Fe2Mn3 (I4/mmm)

Fe2Mn3 was derived from Fe2Co3 (Immm; itself made from Co by substitution) by replacing Co by Mn.

We optimised the atoms and lattice with plane-wave PBE in VASP, keeping the symmetry. For comparison we relaxed it with the machine-learned potential PET-OMat-S.

Computing times, on virtual CPUs of a shared server
Method | k-points | One run
PBE (VASP) | 14×14×14 | 4.1 min on 4 CPUs
PET-OMat-S | n/a | under 1 s on 1 CPU
One run is the wall time to compute the 5-atom cell from scratch, at fixed geometry with those k-points, plus any analysis of its bands, orbitals and charges, which differs between methods.

The density of states is a broadened average over interpolated bands, and can be 20% or more from the value at the Fermi level itself. The formation energy's elemental references include antiferromagnetic fcc Mn. Bulk Fe2Mn3 was computed with parallel spins. At its relaxed geometry under PBE, the lower of two antiparallel starts ends about 30 meV per magnetic atom lower, so the moment, gap and stability given are not the ground state's.

Property | PBE | PET-OMat-S
Formation energy (eV/atom) | 0.093 | 0.078
Spin moment per atom (μB) | 1.43 | n/a
Volume per atom (Å³) | 11.12 | 11.11
Bulk modulus (GPa) | n/a | 183
Density of states at E_F (states/eV per atom) | 1.23 | n/a

It has no band gap in PBE, and the states at the Fermi level are mainly Mn d and Fe d.

At 0 K, PET-OMat-S finds no imaginary vibration in a supercell of 80 atoms. In PBE it is unstable against its elements.

The crystal is tetragonal (I4/mmm). Its primitive cell in POSCAR format:
Fe2Mn3
1.0
-2.81 0 0
0 2.81 0
1.405 -1.405 -7.0411
Fe Mn
2 3
Direct
0.4012 0.4012 0.8023
0.5988 0.5988 0.1977
0.7984 0.7984 0.5967
0.2016 0.2016 0.4033
0 0 0